Relaxed structures: HfTiS4

The amount of Sb in HfTiS4 was varied, by putting it in place of one Hf atom in cells of 54 and 24 atoms. In each cell the atoms and the lattice relaxed.

Sb substituting for Hf in HfTiS4 (P-3m1), 11.1% Sb, spin-polarized, relaxed in PBE+D3(BJ) (VASP):
{"group": "R-3m", "cell": {"a": 10.506, "c": 33.825}, "sites": [["Hf", "6c", 0, 0, 0.3337], ["Hf", "18f", 0, 0.3361, 0], ["S", "18h", 0.1052, 0.5526, 0.6221], ["S", "18h", 0.1105, 0.2209, 0.2887], ["S", "18h", 0.1105, 0.5553, 0.4594], ["S", "18h", 0.111, 0.2219, 0.1264], ["S", "18h", 0.111, 0.5555, 0.2889], ["S", "18h", 0.1111, 0.2221, 0.4595], ["Sb", "3a", 0, 0, 0], ["Ti", "3b", 0, 0, 0.5], ["Ti", "6c", 0, 0, 0.1669], ["Ti", "18g", 0, 0.3332, 0.5]]}

Sb substituting for Hf in HfTiS4 (P-3m1), 25% Sb, spin-polarized, relaxed in PBE+D3(BJ) (VASP):
{"group": "P-3m1", "cell": {"a": 7.048, "c": 11.261}, "sites": [["Hf", "3e", 0, 0.5, 0], ["S", "2d", "1/3", "2/3", 0.3786], ["S", "2d", "1/3", "2/3", 0.8677], ["S", "6i", 0.1668, 0.3337, 0.6204], ["S", "6i", 0.1702, 0.3405, 0.1343], ["Sb", "1a", 0, 0, 0], ["Ti", "1b", 0, 0, 0.5], ["Ti", "3f", 0, 0.5, 0.5]]}
